Relaxed structures: YSc2Hf3N6

In YSc2Hf3N6, a fraction x of the N atoms was replaced by C. Every composition used one cell of 12 atoms with 6 of these sites, and the atoms and the lattice relaxed.

YSc2Hf3CN5 (Cm), relaxed in PBEsol (VASP):
{"group": "Cm", "cell": {"a": 5.585, "b": 9.663, "c": 5.617, "beta": 109.53}, "sites": [["C", "2a", 0.2544, 0, 0.7399], ["Hf", "2a", 0.4992, 0, 0.4999], ["Hf", "4b", 0.0023, 0.1664, 0.5012], ["N", "2a", 0.246, 0.5, 0.2621], ["N", "4b", 0.2423, 0.3297, 0.7361], ["N", "4b", 0.2576, 0.1702, 0.2622], ["Sc", "4b", 0.4994, 0.1666, 0.9994], ["Y", "2a", 0.4971, 0.5, 0.0004]]}

YSc2Hf3C3N3 (Cm), relaxed in PBEsol (VASP):
{"group": "Cm", "cell": {"a": 5.648, "b": 9.765, "c": 5.675, "beta": 109.45}, "sites": [["C", "2a", 0.2532, 0, 0.7393], ["C", "4b", 0.2578, 0.1708, 0.2618], ["Hf", "2a", 0.4991, 0, 0.4968], ["Hf", "4b", 0.0031, 0.1676, 0.501], ["N", "2a", 0.2479, 0.5, 0.2645], ["N", "4b", 0.2424, 0.3302, 0.7365], ["Sc", "4b", 0.0009, 0.3334, 0.0015], ["Y", "2a", 0.4913, 0.5, 0.9978]]}

YSc2Hf3C5N (P1), relaxed in PBEsol (VASP):
12
Lattice="0.9486 -2.6821 -4.9331 0.9423 -2.6861 4.9341 -5.7306 0.0005 0.0037" pbc="T T T"
Hf -1.932 -2.67 -3.285
C -2.824 -3.986 -1.678
Sc -4.787 -2.671 -1.66
C -1.016 -1.384 -1.684
Y -3.837 -5.351 0.028
C -0.096 -4.012 0.013
Hf -1.916 -2.688 0.014
C -3.749 -1.359 0.001
N -2.814 -3.985 1.681
Sc -4.772 -2.701 1.655
C -1.022 -1.383 1.681
Hf -1.923 -2.699 3.269

YSc2Hf3C6 (C2/m), relaxed in PBEsol (VASP):
{"group": "C2/m", "cell": {"a": 5.722, "b": 9.908, "c": 5.762, "beta": 109.32}, "sites": [["C", "4i", 0.2477, 0.5, 0.2642], ["C", "8j", 0.2418, 0.3299, 0.7362], ["Hf", "2d", 0, 0.5, 0.5], ["Hf", "4h", 0, 0.1669, 0.5], ["Sc", "4g", 0, 0.333, 0], ["Y", "2a", 0, 0, 0]]}
